Cubic Fe20Zn2AlC6 from first principles

The starting structure is that of Ni20Al3B6 (Fm-3m), with Ni replaced by Fe, B replaced by C, and the Al on one of its sites replaced by Zn.

Method
VASP relaxed the atoms and the lattice in PBE, with PBE PAW potentials (C, Al, Fe_pv, Zn), a 520 eV cutoff, Gaussian smearing of 0.1 eV and 5×5×5 k-points along the computed cell's own vectors. The spins are collinear and spin–orbit coupling is left out, so no moment has an orbital part. An atom's moment is the part within a sphere round it, so the atoms' moments needn't add up to the cell's. In a test, such moments on V to Ni lay typically 0.2 to 0.4 μB from measured ordered moments.

Computing times, on virtual CPUs of a shared server
Method | k-points | Work | Runs | Total CPU time
PBE (VASP) | 5×5×5 | 1 cell of 29 atoms, relaxed | 2 | 78 min
A total includes any relaxation, mostly from another method's geometry, and further runs for band edges, spin states, other properties or references, whose cells and meshes can differ.

The PBE formation energy is against the pure elements, each relaxed by the same method, and has no fitted corrections. In a test on known compounds, such values lay typically 0.05 eV per atom from measured enthalpies, and over 0.18 in one case of ten.

Structure
The crystal is cubic, Fm-3m (No. 225), with a = 10.511 Å. These and the sites are of the conventional cell, and the computed one has 29 atoms.

Element | Site | Position | Spin moment in PBE (μB)
C | 24e | 0, 0, 0.2785 | −0.11
Al | 4a | 0, 0, 0 | −0.08
Fe | 48h | 0, 0.1702, 0.1702 | 2.17
Fe | 32f | 0.1133, 0.1133, 0.3867 | 1.64
Zn | 8c | 1/4, 1/4, 1/4 | −0.06

Results
Net spin moment of the 29-atom cell: PBE gives 37.66 μB
Formation energy: PBE gives 0.020 eV/atom
Volume: PBE gives 10.01 Å³ per atom

In PBE the state given has parallel spins, and no gap or one of under 0.1 eV. Its spins started with sizes of 3 μB on Fe. The crystal was relaxed from a start with parallel spins. No other order was tried, so the true one is left open. The relaxation kept the symmetry of the atoms and their starting spins. Any distortions of under 0.02 Å were then averaged out.

As the formation energy is positive, the crystal is unstable against its elements in this method.